Relaxed structures: MgPt6Sn

One point defect at a time was put into MgPt6Sn: Pt-on-Sn antisite; Pt vacancy (next to 4 Mg and 8 Pt); Pt vacancy (next to 2 Mg, 8 Pt and 2 Sn). The perfect cell has 32 atoms. Its lattice was held, and the atoms relaxed.

MgPt6Sn (P4/mmm), relaxed in r2SCAN+rVV10:
{"group": "P4/mmm", "cell": {"a": 3.957, "c": 7.938}, "sites": [["Mg", "1a", 0, 0, 0], ["Pt", "1c", 0.5, 0.5, 0], ["Pt", "1d", 0.5, 0.5, 0.5], ["Pt", "4i", 0, 0.5, 0.2437], ["Sn", "1b", 0, 0, 0.5]]}

A neutral Pt-on-Sn antisite in MgPt6Sn (P4/mmm), 32-atom cell, relaxed in r2SCAN:
{"group": "I4/mmm", "cell": {"a": 7.944, "c": 15.939}, "sites": [["Mg", "4d", 0, 0.5, 0.25], ["Mg", "4e", 0, 0, 0.2501], ["Pt", "2a", 0, 0, 0], ["Pt", "8f", 0.25, 0.25, 0.25], ["Pt", "8h", 0.2493, 0.2493, 0], ["Pt", "16n", 0, 0.2471, 0.127], ["Pt", "16n", 0, 0.2508, 0.3717], ["Sn", "2b", 0, 0, 0.5], ["Sn", "4c", 0, 0.5, 0]]}

A neutral Pt-on-Sn antisite in MgPt6Sn (P4/mmm), 32-atom cell, relaxed in PBEsol:
{"group": "I4/mmm", "cell": {"a": 7.908, "c": 15.857}, "sites": [["Mg", "4d", 0, 0.5, 0.25], ["Mg", "4e", 0, 0, 0.2503], ["Pt", "2a", 0, 0, 0], ["Pt", "8f", 0.25, 0.25, 0.25], ["Pt", "8h", 0.2487, 0.2487, 0], ["Pt", "16n", 0, 0.2468, 0.1268], ["Pt", "16n", 0, 0.2508, 0.3719], ["Sn", "2b", 0, 0, 0.5], ["Sn", "4c", 0, 0.5, 0]]}

A neutral Pt-on-Sn antisite in MgPt6Sn (P4/mmm), 32-atom cell, relaxed in r2SCAN+rVV10:
{"group": "I4/mmm", "cell": {"a": 7.914, "c": 15.876}, "sites": [["Mg", "4d", 0, 0.5, 0.25], ["Mg", "4e", 0, 0, 0.2501], ["Pt", "2a", 0, 0, 0], ["Pt", "8f", 0.25, 0.25, 0.25], ["Pt", "8h", 0.2492, 0.2492, 0], ["Pt", "16n", 0, 0.2472, 0.1271], ["Pt", "16n", 0, 0.2508, 0.3718], ["Sn", "2b", 0, 0, 0.5], ["Sn", "4c", 0, 0.5, 0]]}

A neutral Pt vacancy (next to 4 Mg and 8 Pt) in MgPt6Sn (P4/mmm), 32-atom cell, relaxed in r2SCAN:
{"group": "I4/mmm", "cell": {"a": 7.944, "c": 15.939}, "sites": [["Mg", "8h", 0.241, 0.241, 0.5], ["Pt", "2a", 0, 0, 0], ["Pt", "4c", 0, 0.5, 0], ["Pt", "4d", 0, 0.5, 0.25], ["Pt", "4e", 0, 0, 0.2494], ["Pt", "16n", 0, 0.2468, 0.3773], ["Pt", "16n", 0, 0.2506, 0.1205], ["Sn", "8f", 0.25, 0.25, 0.25]]}

A neutral Pt vacancy (next to 4 Mg and 8 Pt) in MgPt6Sn (P4/mmm), 32-atom cell, relaxed in PBEsol:
{"group": "I4/mmm", "cell": {"a": 7.908, "c": 15.857}, "sites": [["Mg", "8h", 0.2408, 0.2408, 0], ["Pt", "2b", 0, 0, 0.5], ["Pt", "4c", 0, 0.5, 0], ["Pt", "4d", 0, 0.5, 0.25], ["Pt", "4e", 0, 0, 0.2506], ["Pt", "16n", 0, 0.2472, 0.123], ["Pt", "16n", 0, 0.2504, 0.3794], ["Sn", "8f", 0.25, 0.25, 0.25]]}

A neutral Pt vacancy (next to 4 Mg and 8 Pt) in MgPt6Sn (P4/mmm), 32-atom cell, relaxed in r2SCAN+rVV10:
{"group": "I4/mmm", "cell": {"a": 7.914, "c": 15.876}, "sites": [["Mg", "8h", 0.241, 0.241, 0.5], ["Pt", "2a", 0, 0, 0], ["Pt", "4c", 0, 0.5, 0], ["Pt", "4d", 0, 0.5, 0.25], ["Pt", "4e", 0, 0, 0.2494], ["Pt", "16n", 0, 0.2467, 0.3775], ["Pt", "16n", 0, 0.2506, 0.1206], ["Sn", "8f", 0.25, 0.25, 0.25]]}

A neutral Pt vacancy (next to 2 Mg, 8 Pt and 2 Sn) in MgPt6Sn (P4/mmm), 32-atom cell, relaxed in r2SCAN:
{"group": "Imm2", "cell": {"a": 7.944, "b": 7.944, "c": 15.939}, "sites": [["Mg", "4c", 0.2391, 0.5, 0.2546], ["Mg", "4c", 0.25, 0.5, 0.749], ["Pt", "2a", 0, 0, 0.1202], ["Pt", "2a", 0, 0, 0.3714], ["Pt", "2a", 0, 0, 0.6341], ["Pt", "2a", 0, 0, 0.8715], ["Pt", "2b", 0, 0.5, 0.1308], ["Pt", "2b", 0, 0.5, 0.6279], ["Pt", "2b", 0, 0.5, 0.8731], ["Pt", "4d", 0, 0.246, 0.251], ["Pt", "4d", 0, 0.2476, 0.4996], ["Pt", "4d", 0, 0.2506, 0.9989], ["Pt", "4d", 0, 0.2513, 0.7518], ["Pt", "8e", 0.2456, 0.2512, 0.3723], ["Pt", "8e", 0.25, 0.2505, 0.628], ["Sn", "4c", 0.2381, 0.5, 0.4925], ["Sn", "4c", 0.2489, 0.5, 0.0017]]}

A neutral Pt vacancy (next to 2 Mg, 8 Pt and 2 Sn) in MgPt6Sn (P4/mmm), 32-atom cell, relaxed in PBEsol:
{"group": "Imm2", "cell": {"a": 7.908, "b": 7.908, "c": 15.857}, "sites": [["Mg", "4c", 0.2387, 0, 0.2548], ["Mg", "4c", 0.2496, 0, 0.749], ["Pt", "2a", 0, 0, 0.1303], ["Pt", "2a", 0, 0, 0.6273], ["Pt", "2a", 0, 0, 0.8734], ["Pt", "2b", 0, 0.5, 0.1213], ["Pt", "2b", 0, 0.5, 0.3714], ["Pt", "2b", 0, 0.5, 0.6338], ["Pt", "2b", 0, 0.5, 0.8714], ["Pt", "4d", 0, 0.249, 0.7515], ["Pt", "4d", 0, 0.2514, 0.9992], ["Pt", "4d", 0, 0.2539, 0.4998], ["Pt", "4d", 0, 0.2544, 0.2508], ["Pt", "8e", 0.2463, 0.2502, 0.3724], ["Pt", "8e", 0.2499, 0.2495, 0.6278], ["Sn", "4c", 0.2373, 0, 0.4924], ["Sn", "4c", 0.2482, 0, 0.0018]]}

A neutral Pt vacancy (next to 2 Mg, 8 Pt and 2 Sn) in MgPt6Sn (P4/mmm), 32-atom cell, relaxed in r2SCAN+rVV10:
{"group": "Imm2", "cell": {"a": 7.914, "b": 7.914, "c": 15.876}, "sites": [["Mg", "4c", 0.2389, 0, 0.2546], ["Mg", "4c", 0.25, 0, 0.7491], ["Pt", "2a", 0, 0, 0.1305], ["Pt", "2a", 0, 0, 0.6278], ["Pt", "2a", 0, 0, 0.8732], ["Pt", "2b", 0, 0.5, 0.1206], ["Pt", "2b", 0, 0.5, 0.3715], ["Pt", "2b", 0, 0.5, 0.6339], ["Pt", "2b", 0, 0.5, 0.8715], ["Pt", "4d", 0, 0.2488, 0.7517], ["Pt", "4d", 0, 0.2499, 0.999], ["Pt", "4d", 0, 0.2524, 0.4996], ["Pt", "4d", 0, 0.2537, 0.251], ["Pt", "8e", 0.2456, 0.2488, 0.3723], ["Pt", "8e", 0.2499, 0.2494, 0.6279], ["Sn", "4c", 0.238, 0, 0.4926], ["Sn", "4c", 0.2489, 0, 0.0017]]}
